Relaxed structures: Pb3SSeTe

Films of Pb3SSeTe were cut with (100) or (110) faces. Each has the bulk's composition, and bare surfaces. Indices refer to the conventional cell of the ordered crystal (C2/m). The in-plane lattice was held at the bulk's, and all atoms relaxed.

Pb3SSeTe (C2/m), relaxed in r2SCAN+rVV10:
{"group": "C2/m", "cell": {"a": 14.51, "b": 4.39, "c": 12.362, "beta": 115.39}, "sites": [["Pb", "2a", 0, 0, 0], ["Pb", "2c", 0, 0, 0.5], ["Pb", "4i", 0.1492, 0.5, 0.8102], ["Pb", "4i", 0.1785, 0.5, 0.3479], ["S", "4i", 0.1585, 0.5, 0.5806], ["Se", "4i", 0.0164, 0, 0.2586], ["Te", "4i", 0.1759, 0.5, 0.0884]]}

The (100) surface of Pb3SSeTe (C2/m), 13.0 Å film, relaxed in r2SCAN+rVV10:
24
Lattice="12.3645 0 0 0 4.3894 0 0 0 24.1669" pbc="T T F"
Te 3.117 0 6.199
Pb 6.25 0 6.673
Pb 12.005 0 6.719
S 9.282 0 7.144
Pb 3.053 2.195 8.296
Se 6.176 2.195 8.522
Se 12.345 2.195 8.537
Pb 9.217 2.195 8.855
Te 3.092 0 10.963
Pb 6.324 0 11.091
Pb 12.228 0 11.06
S 9.3 0 11.333
S 12.336 2.195 12.833
Pb 2.947 2.195 13.076
Pb 9.408 2.195 13.107
Te 6.18 2.195 13.204
Pb 0.054 0 15.311
Se 3.096 0 15.645
Se 9.291 0 15.63
Pb 6.219 0 15.871
S 12.354 2.195 17.023
Pb 9.631 2.195 17.448
Pb 3.022 2.195 17.494
Te 6.154 2.195 17.968

The (110) surface of Pb3SSeTe (C2/m), 12.4 Å film, relaxed in HSE06:
36
Lattice="7.6249 -0.0147 0 -2.5396 11.3515 0 0 0 24.1586" pbc="T T F"
Te -1.119 10.633 6.348
Pb 2.409 2.658 6.644
S 3.61 5.127 6.858
Pb 5.142 7.865 6.915
Pb 6.625 0.47 7.767
Se -0.033 3.404 7.876
Pb 1.441 6.231 8.014
Se 2.784 8.963 8.008
Te 3.744 1.697 9.2
Pb 0.049 10.073 9.158
Pb 4.993 4.673 9.268
S -1.387 7.385 9.405
S 2.377 5.723 10.541
Pb 1.104 3.061 10.578
Te -2.506 11.337 10.594
Pb 3.767 8.414 10.689
Pb 5.065 1.133 12.079
Se 6.278 3.996 12.08
Pb -0.017 6.816 12.079
Se 1.313 9.621 12.079
Pb 3.824 5.202 13.469
Te 2.472 2.295 13.565
S 5.214 7.894 13.617
Pb -1.137 10.571 13.581
S 1.353 6.246 14.754
Pb 2.598 8.944 14.891
Te 6.387 0.568 14.959
Pb -0.082 3.558 15.001
Pb -1.474 7.4 16.145
Se 4.807 4.654 16.15
Se 0 10.227 16.282
Pb 3.505 1.795 16.391
Pb 2.449 5.752 17.243
S 3.981 8.49 17.3
Pb -2.443 10.973 17.514
Te 1.086 2.998 17.81

The (110) surface of Pb3SSeTe (C2/m), 12.4 Å film, relaxed in PBEsol:
36
Lattice="7.5283 -0.0061 0 -2.4949 11.2047 0 0 0 24.1586" pbc="T T F"
Te -1.068 10.532 6.391
Pb 2.353 2.568 6.692
S 3.608 5.084 6.904
Pb 5.073 7.714 6.97
Pb 6.525 0.452 7.827
Se -0.069 3.388 7.906
Se 2.748 8.871 8.04
Pb 1.415 6.137 8.086
Te 3.704 1.674 9.236
Pb 0.076 9.903 9.189
Pb 4.955 4.597 9.307
S -1.312 7.277 9.44
Pb 1.098 3.015 10.602
S 2.385 5.646 10.619
Te -2.435 11.188 10.641
Pb 3.747 8.296 10.741
Pb 5.002 1.124 12.079
Se 6.193 3.949 12.102
Pb -0.009 6.729 12.079
Se 1.317 9.503 12.056
Pb 3.763 5.156 13.418
Te 2.417 2.271 13.518
S 5.125 7.807 13.54
Pb -1.117 10.443 13.557
S 1.294 6.181 14.719
Te 6.301 0.574 14.922
Pb 2.556 8.855 14.852
Pb -0.094 3.556 14.97
Se 4.762 4.582 16.119
Pb -1.433 7.322 16.073
Pb 3.48 1.795 16.332
Se 0.051 10.071 16.253
Pb 2.437 5.739 17.188
S 3.902 8.368 17.255
Pb -2.371 10.891 17.467
Te 1.05 2.926 17.767

The (110) surface of Pb3SSeTe (C2/m), 12.4 Å film, relaxed in r2SCAN:
36
Lattice="7.6261 -0.005 0 -2.5256 11.3537 0 0 0 24.1586" pbc="T T F"
Te -1.088 10.616 6.334
Pb 2.418 2.66 6.628
S 3.62 5.129 6.848
Pb 5.176 7.852 6.908
Pb 6.631 0.472 7.751
Se -0.034 3.407 7.863
Pb 1.439 6.244 7.999
Se 2.813 8.96 8.003
Te 3.751 1.698 9.193
Pb 0.08 10.066 9.152
Pb 5.012 4.673 9.262
S -1.363 7.376 9.412
S 2.38 5.726 10.534
Pb 1.107 3.064 10.576
Te -2.488 11.331 10.589
Pb 3.787 8.412 10.701
Pb 5.068 1.14 12.079
Se 6.279 4.008 12.079
Pb -0.008 6.819 12.079
Se 1.331 9.625 12.079
Pb 3.822 5.221 13.458
Te 2.472 2.307 13.57
S 5.23 7.907 13.625
Pb -1.123 10.574 13.583
S 1.347 6.262 14.747
Pb 2.598 8.96 14.896
Te 6.384 0.581 14.966
Pb -0.097 3.572 15.006
Se 4.796 4.673 16.156
Pb -1.455 7.394 16.159
Se 0.018 10.231 16.296
Pb 3.504 1.808 16.408
Pb 2.434 5.781 17.25
S 3.99 8.504 17.31
Pb -2.434 10.978 17.531
Te 1.072 3.021 17.825

The (110) surface of Pb3SSeTe (C2/m), 12.4 Å film, relaxed in r2SCAN+rVV10:
36
Lattice="7.5797 -0.0005 0 -2.5036 11.2749 0 0 0 24.1586" pbc="T T F"
Te -1.053 10.551 6.363
Pb 2.404 2.623 6.649
S 3.614 5.1 6.871
Pb 5.163 7.779 6.933
Pb 6.587 0.465 7.77
Se -0.04 3.396 7.879
Pb 1.424 6.202 8.016
Se 2.814 8.905 8.025
Te 3.734 1.687 9.213
Pb 0.101 9.98 9.177
Pb 4.991 4.635 9.282
S -1.33 7.323 9.434
Pb 1.107 3.039 10.589
S 2.376 5.688 10.551
Te -2.457 11.251 10.604
Pb 3.781 8.349 10.729
Pb 5.038 1.135 12.079
Se 6.238 3.982 12.086
Pb -0.004 6.773 12.079
Se 1.333 9.563 12.073
Pb 3.79 5.196 13.43
Te 2.448 2.294 13.555
S 5.196 7.857 13.607
Pb -1.115 10.506 13.57
S 1.322 6.222 14.724
Te 6.341 0.583 14.945
Pb 2.581 8.91 14.876
Pb -0.109 3.565 14.982
Se 4.757 4.64 16.133
Pb -1.432 7.343 16.142
Se 0.032 10.149 16.28
Pb 3.488 1.805 16.389
Pb 2.408 5.765 17.226
S 3.957 8.444 17.287
Pb -2.412 10.922 17.51
Te 1.045 2.994 17.796
